Computed properties of Y3ZnGa2 (P4/mmm)

The starting structure is a calculated one from the Alexandria database (agm003436502).

How was it computed?
Structure relaxed by r2SCAN in our DFT code. Also run on that structure: the hybrid HSE06 (our DFT code). Relaxed separately: PBEsol (our DFT code) and the machine-learned potential SevenNet-l3i5.

Computing times, on virtual CPUs of a shared AMD EPYC server
Method | k-points | One run
r2SCAN (our DFT code) | 11×11×4 | 50 s on 1 CPU
r2SCAN (VASP) | 11×11×4 | not given
PBEsol (our DFT code) | 11×11×4 | 33 s on 1 CPU
TM (VASP) | 11×11×4 | not given
r2SCAN (our DFT code, second run) | 11×11×4 | 30 s on 1 CPU
HSE06 (our DFT code) | 10×10×4 | 50 s on 6 CPUs
HSE12s (our DFT code) | 10×10×4 | 46 s on 6 CPUs
SevenNet-l3i5 | n/a | under 1 s on 1 CPU
One run is the wall time to compute the 6-atom cell from scratch, at fixed geometry with those k-points, plus any analysis of its bands, orbitals and charges, which differs between methods.

HSE06 tends to make a metal's bands too wide and its moments too large, so a GGA is often nearer to measurement. The density of states is a broadened average over interpolated bands, and can be 20% or more from the value at the Fermi level itself.

What does the calculation predict?
Property | Method and value
Formation energy (eV/atom) | r2SCAN gives −0.595, PBEsol gives −0.558, SevenNet-l3i5 gives −0.541
Volume per atom (Å³) | r2SCAN gives 22.65, PBEsol gives 21.89, SevenNet-l3i5 gives 22.96
Bulk modulus (GPa) | PBEsol gives 71, SevenNet-l3i5 gives 64
Density of states at E_F (states/eV per atom) | r2SCAN gives 0.46, HSE06 gives 0.39, PBEsol gives 0.55
Shear modulus (GPa) | PBEsol gives 40, SevenNet-l3i5 gives 18
Debye temperature from elasticity (K) | PBEsol gives 308, SevenNet-l3i5 gives 209
Highest phonon at Γ (cm⁻¹) | PBEsol gives 167, SevenNet-l3i5 gives 144

It has no band gap in r2SCAN, and the states at the Fermi level are mainly Y d. It has none in HSE06 or HSE12s either. With 15×15×5 k-points in place of 11×11×4, r2SCAN gives a density of states at E_F of 0.50 states/eV per atom.

What is known of its stability?
At 0 K, PBEsol finds no imaginary vibration at the zone centre.

Where are the atoms?
The crystal is tetragonal (P4/mmm). Its primitive cell in fractional coordinates:
a, b, c = 3.545, 3.545, 10.814 Å; α, β, γ = 90°, 90°, 90°
Zn 0.5 0.5 0.5
Ga 0.5 0.5 0.1716
Ga 0.5 0.5 0.8284
Y 0 0 0
Y 0 0 0.336
Y 0 0 0.664